Crystal record: Cs2HfClBr5 (I4mm)

Cs2HfClBr5 was derived from Rb2HfClBr5 (I4mm) by replacing Rb by Cs.

HSE06: hybrid DFT (VASP), gave the structure
r2SCAN: meta-GGA DFT (VASP), relaxed for itself
PET-MAD-S 1.6: machine-learned potential, relaxed for itself
MS2: meta-GGA DFT (GPAW), at the HSE06 geometry

Computing times, on virtual CPUs of a shared Intel Xeon server
Method | k-points | One run
HSE06 (VASP) | 3×3×3 | not given
r2SCAN (VASP) | 5×5×5 | not given
MS2 (GPAW) | 5×5×5 | 8.3 min on 4 CPUs
TASK (VASP) | 5×5×5 | not given
B3LYP (Quantum ESPRESSO) | 3×3×3 | not given
PET-MAD-S 1.6 | n/a | under 1 s on 1 CPU
One run is the wall time to compute the 9-atom cell from scratch, at fixed geometry with those k-points, plus any analysis of its bands, orbitals and charges, which differs between methods. Semilocal runs correct the energies, forces and stresses of HSE06 (VASP) for a coarse k-mesh, and a single run's time leaves them out.

The formation energy's elemental references include the Br2 molecule.

The crystal is tetragonal (I4mm). Its primitive cell in fractional coordinates:
a, b, c = 7.819, 7.819, 7.819 Å; α, β, γ = 119.93°, 119.93°, 90.12°
Cl 0.9708 0.9708 0
Br 0.5144 0.5144 0
Br 0.9855 0.5137 0
Br 0.9855 0.9855 0.4717
Br 0.5137 0.9855 0
Br 0.5137 0.5137 0.5283
Cs 0.4996 0.9996 0.5
Cs 0.9996 0.4996 0.5
Hf 0.7514 0.7514 0

Hf has 5 Br at 2.61 to 2.62 and 1 Cl at 2.42 Å.

At 0 K, PET-MAD-S 1.6 finds no imaginary vibration in a supercell of 72 atoms.

Property | HSE06 | r2SCAN | PET-MAD-S 1.6 | MS2
Band gap (eV) | 4.49 | 3.66 | n/a | 3.60
Formation energy (eV/atom) | −1.949 | −2.102 | −2.102 | n/a
Volume per atom (Å³) | 37.59 | 35.89 | 35.53 | n/a
Bulk modulus (GPa) | n/a | n/a | 12 | n/a

In HSE06 the gap is nearly direct; the valence edge is mainly Br p.